Relaxed structures: CdZnO2

In CdZnO2, every O atom was replaced by S, Se or Te. Each began in the structure of CdZnO2, and the atoms and the lattice relaxed within its symmetry.

CdZnO2 (R3m), relaxed in vdW-DF-cx+U (VASP):
{"group": "R3m", "cell": {"a": 3.299, "c": 16.979}, "sites": [["Cd", "3a", 0, 0, 0.5048], ["O", "3a", 0, 0, 0.1107], ["O", "3a", 0, 0, 0.6337], ["Zn", "3a", 0, 0, 0.0008]]}

CdZnO2 (R3m), relaxed in revTPSS (VASP):
{"group": "R3m", "cell": {"a": 3.382, "c": 17.188}, "sites": [["Cd", "3a", 0, 0, 0.5038], ["O", "3a", 0, 0, 0.1137], ["O", "3a", 0, 0, 0.6321], ["Zn", "3a", 0, 0, 0.0004]]}

CdZnO2 (R3m), relaxed in AM05 (SIESTA):
{"group": "R3m", "cell": {"a": 3.38, "c": 17.005}, "sites": [["Cd", "3a", 0, 0, 0.5031], ["O", "3a", 0, 0, 0.1145], ["O", "3a", 0, 0, 0.6322], ["Zn", "3a", 0, 0, 0.0002]]}

CdZnSe2 (R3m), relaxed in AM05 (SIESTA):
{"group": "R3m", "cell": {"a": 4.175, "c": 20.57}, "sites": [["Cd", "3a", 0, 0, 0.4984], ["Se", "3a", 0, 0, 0.3699], ["Se", "3a", 0, 0, 0.8809], ["Zn", "3a", 0, 0, 0.0007]]}

CdZnTe2 (R3m), relaxed in revTPSS (VASP):
{"group": "R3m", "cell": {"a": 4.466, "c": 22.054}, "sites": [["Cd", "3a", 0, 0, 0.5017], ["Te", "3a", 0, 0, 0.1192], ["Te", "3a", 0, 0, 0.6297], ["Zn", "3a", 0, 0, 0.9994]]}
